Computed properties of AgSnAlS3 (Cmcm)

This crystal was modelled from AgSnInS3 (Cmcm) by replacing In by Al.

Structure relaxed by r2SCAN in the program VASP. Also run on that structure: the hybrid HSE06 (VASP). Relaxed separately: PBEsol (GPAW) and the machine-learned potential MACE-MPA-0.

Computing times, on virtual CPUs of a shared Intel Xeon server
Method | k-points | One run
r2SCAN (VASP) | 7×7×3 | not given
r2SCAN (GPAW) | 7×7×3 | 7.6 min on 8 CPUs
PBEsol (GPAW) | 7×7×3 | 4.4 min on 2 CPUs
r2SCAN+rVV10 (VASP) | 7×7×3 | not given
HLE17 (VASP) | 7×7×3 | not given
r2SCAN0 (VASP) | 4×4×1 | not given
HSE06 (VASP) | 4×4×1 | not given
MACE-MPA-0 | n/a | under 1 s on 1 CPU
One run is the wall time to compute the 12-atom cell from scratch, at fixed geometry with those k-points, plus any analysis of its bands, orbitals and charges, which differs between methods.

The formation energy's elemental references include the S8 molecule.

The crystal is orthorhombic, Cmcm (No. 63), with a = 3.537 Å, b = 14.362 Å, c = 9.937 Å. Its sites are S 4c (0, 0.0347, 3/4), 8f (0, 0.6121, 0.021); Ag 4c (0, 0.6748, 1/4); Al 4a (0, 0, 0); Sn 4c (0, 0.3367, 1/4). Al has 6 S at 2.40 to 2.53 Å.

Property | Method and value
Band gap (eV) | r2SCAN gives 1.05, HSE06 gives 1.49, PBEsol gives 0.74
Formation energy (eV/atom) | r2SCAN gives −0.697, PBEsol gives −0.635, MACE-MPA-0 gives −0.589
Volume per atom (Å³) | r2SCAN gives 21.03, PBEsol gives 20.35, MACE-MPA-0 gives 21.35
Bulk modulus (GPa) | MACE-MPA-0 gives 46
Harmonic-mean electron mass (m_e) | r2SCAN gives 1.616, PBEsol gives 0.379
Harmonic-mean hole mass (m_e) | r2SCAN gives 0.71

In r2SCAN the gap is indirect; the valence edge is mainly S p and Ag d. r2SCAN0 typically makes a semiconductor's gap 0.7 eV too wide. The hybrid r2SCAN0 in the program VASP disagrees on the band gap, giving 2.19 eV. HLE17 in the program VASP disagrees on the harmonic-mean hole mass, giving 0.99 m_e.

At 0 K, MACE-MPA-0 finds it unstable, with imaginary vibration in a supercell of 24 atoms (down to 26i cm⁻¹).